Crystal record: ErPdO2 (R-3m)

This crystal was derived from GdNiO2 (C2/m) by replacing Gd by Er, then replacing Ni by Pd. The last PBEsol run on this cell left a force of 0.08 eV/Å, so it isn't at rest in the electronic state that this run found.

How was it computed?
Structure relaxed by PBEsol in the program VASP. Also run on that structure: the hybrid HSE06 (VASP) and mBEEF (VASP). Relaxed separately: the machine-learned potential SevenNet-0.

Computing times, on virtual CPUs of a shared Intel Xeon server
Method | k-points | One run
PBEsol (VASP) | 12×12×12 | not given
mBEEF (VASP) | 12×12×12 | not given
HSE06 (VASP) | 7×7×7 | not given
SevenNet-0 | n/a | under 1 s on 1 CPU
PBEsol+DMFT (w2dynamics) | 14×14×14 | 10 min on 8 CPUs
One run is the wall time to compute the 4-atom cell from scratch, at fixed geometry with those k-points, plus any analysis of its bands, orbitals and charges, which differs between methods. DMFT's k-points and times are for primitive cells, which can have fewer atoms, and one run covers its bands and all the iterations of its loop.

In a related crystal, the density of states at E_F and mean Fermi velocity still moved on a denser k-mesh. PBEsol: Without U the 4f levels lie too near the Fermi level. HSE06: An open 4f shell can settle in one of several states. mBEEF: Without U the 4f levels lie too near the Fermi level. The Fermi velocity is from interpolated bands, which at times puts it 10 to 20% too low. mBEEF is a meta-GGA that was fitted to molecules, solids and adsorption together. The density of states is a broadened average over interpolated bands, and can be 20% or more from the value at the Fermi level itself. The spins were started antiparallel, and another order may lie lower.

Where are the atoms?
The crystal is trigonal (R-3m). Its primitive cell in extended XYZ format, in Å:
4
Lattice="2.9547 -1.7062 -0.0538 2.9547 1.7062 -0.0538 -1.861 0 6.0126" pbc="T T T"
O 1.988 0 0.982
O 2.06 0 4.923
Pd 2.024 0 2.953
Er 0 0 0

What does the calculation predict?
Formation energy (eV/atom): PBEsol gives −2.067
Spin moment per atom (μB): PBEsol gives 0.80, HSE06 gives 0.69, mBEEF gives 0.77
Volume per atom (Å³): PBEsol gives 15.07, SevenNet-0 gives 16.15
Bulk modulus (GPa): SevenNet-0 gives 117
Density of states at E_F (states/eV per atom): PBEsol gives 1.65, mBEEF gives 1.04
Mean Fermi velocity (10⁵ m/s): PBEsol gives 0.8, mBEEF gives 1.5

It has no band gap in PBEsol, and the states at the Fermi level are mainly Er f. Dynamical mean-field theory (PBEsol+DMFT in w2dynamics; U = 5.2 eV and J = 0.7 eV on Pd d; a static U of 8 eV on O p; no 4f states) describes the paramagnet at 600 K. Such results depend on U and J, and some true Mott insulators stay metals. The paramagnet is a Fermi liquid. It has a mass enhancement of 1.4 and no large unscreened d moment.

What is known of its stability?
At 0 K, SevenNet-0 finds no imaginary vibration in a supercell of 32 atoms.